Hexagonal Ba2H3NS6 from first principles

This crystal was modelled from Ba2H3NO6 (P-62m) by replacing O by S.

VASP relaxed the cell in PBE, with PBE PAW potentials (H, N, S, Ba_sv_GW), a 520 eV cutoff, Gaussian smearing of 0.02 eV. That geometry also served for the hybrid HSE06@PBE (GPAW). A copy was also relaxed with the machine-learned potential MACE-MPA-0 and r2SCAN (our DFT code).

Computing times, on virtual CPUs of a shared Intel Xeon (Granite Rapids) server
Method | k-points | One run
PBE (VASP) | 4×4×6 | not given
r2SCAN (our DFT code) | 4×4×6 | 29 s on 1 CPU
HSE06@PBE (GPAW) | 2×2×4 | not given
MACE-MPA-0 | n/a | under 1 s on 1 CPU
One run is the wall time to compute the 12-atom cell from scratch, at fixed geometry with those k-points, plus any analysis of its bands, orbitals and charges, which differs between methods.

The formation energy's elemental references include the S8 molecule.

Property | PBE | HSE06@PBE | MACE-MPA-0 | r2SCAN
Band gap (eV) | 0.63 | 1.53 | n/a | 0.75
Formation energy (eV/atom) | −0.630 | n/a | −0.612 | −0.760
Volume per atom (Å³) | 22.17 | n/a | 22.97 | 21.86
Harmonic-mean electron mass (m_e) | 0.763 | n/a | n/a | n/a
Harmonic-mean hole mass (m_e) | 4.18 | n/a | n/a | n/a
Highest TO phonon at Γ (cm⁻¹) | 2570 | n/a | 2589 | 2637

In PBE the gap is indirect; the valence edge is mainly S p; the conduction edge is mainly S p and N p.

At 0 K, PBE finds it unstable, with imaginary vibration at the zone centre (down to 54i cm⁻¹).

The crystal is hexagonal, P-62m (No. 189), with a = 8.290 Å, c = 4.470 Å. Its sites are H 3g (0, 0.3172, 1/2); N 1a (0, 0, 0); S 3f (0, 0.7971, 0), 3g (0, 0.4808, 1/2); Ba 2c (1/3, 2/3, 0).